Computed properties of CuHg2AlS4 (I-4)

The starting structure is a calculated one from the Alexandria database (agm004786595).

How was it computed?
Our DFT code relaxed the cell in HSE06, with our DFT code's soft PAW datasets, plane waves to 420 eV, Gaussian smearing of 0.02 eV. A copy was also relaxed with r2SCAN (our DFT code) and the machine-learned potential PET-OMAD-S.

Computing times, on virtual CPUs of a shared AMD EPYC server
Method | k-points | One run
HSE06 (our DFT code) | 6×6×6 | 78 s on 4 CPUs
r2SCAN (our DFT code) | 6×6×6 | 61 s on 1 CPU
r2SCAN+D4 (our DFT code) | 6×6×6 | 30 s on 1 CPU
TASK (GPAW) | 6×6×6 | not given
B3PW91 (VASP) | 3×3×3 | not given
PET-OMAD-S | n/a | under 1 s on 1 CPU
One run is the wall time to compute the 8-atom cell from scratch, at fixed geometry with those k-points, plus any analysis of its bands, orbitals and charges, which differs between methods. Semilocal runs correct the energies, forces and stresses of B3PW91 (VASP) for a coarse k-mesh, and a single run's time leaves them out.

Spin-orbit coupling is left out of the properties listed below, though the crystal holds Hg. The formation energy's elemental references include the S8 molecule.

Where are the atoms?
The crystal is tetragonal (I-4). Its primitive cell in POSCAR format:
CuHg2AlS4
1.0
-2.8167 2.8167 5.5359
2.8167 -2.8167 5.5359
2.8167 2.8167 -5.5359
Al S Cu Hg
1 4 1 2
Direct
0.75 0.25 0.5
0.6629 0.129 0.0457
0.871 0.9167 0.5339
0.0833 0.6172 0.9543
0.3828 0.3371 0.4661
0 0 0
0.5 0.5 0
0.25 0.75 0.5

What is known of its stability?
At 0 K, HSE06 finds no imaginary vibration at the zone centre, though local-orbital rev-vdW-DF2 in the program CP2K finds it unstable against strain.

What does the calculation predict?
Property | Method and value
Band gap (eV) | HSE06 gives 1.38, r2SCAN gives 0.50
Formation energy (eV/atom) | HSE06 gives −0.612, r2SCAN gives −0.610, PET-OMAD-S gives −0.513
Volume per atom (Å³) | HSE06 gives 21.96, r2SCAN gives 21.81, PET-OMAD-S gives 21.31
Bulk modulus (GPa) | PET-OMAD-S gives 71
Harmonic-mean electron mass (m_e) | r2SCAN gives 0.104

In HSE06 the gap is direct. Local-orbital rev-vdW-DF2 in the program CP2K disagrees on the band gap, giving 0.11 eV.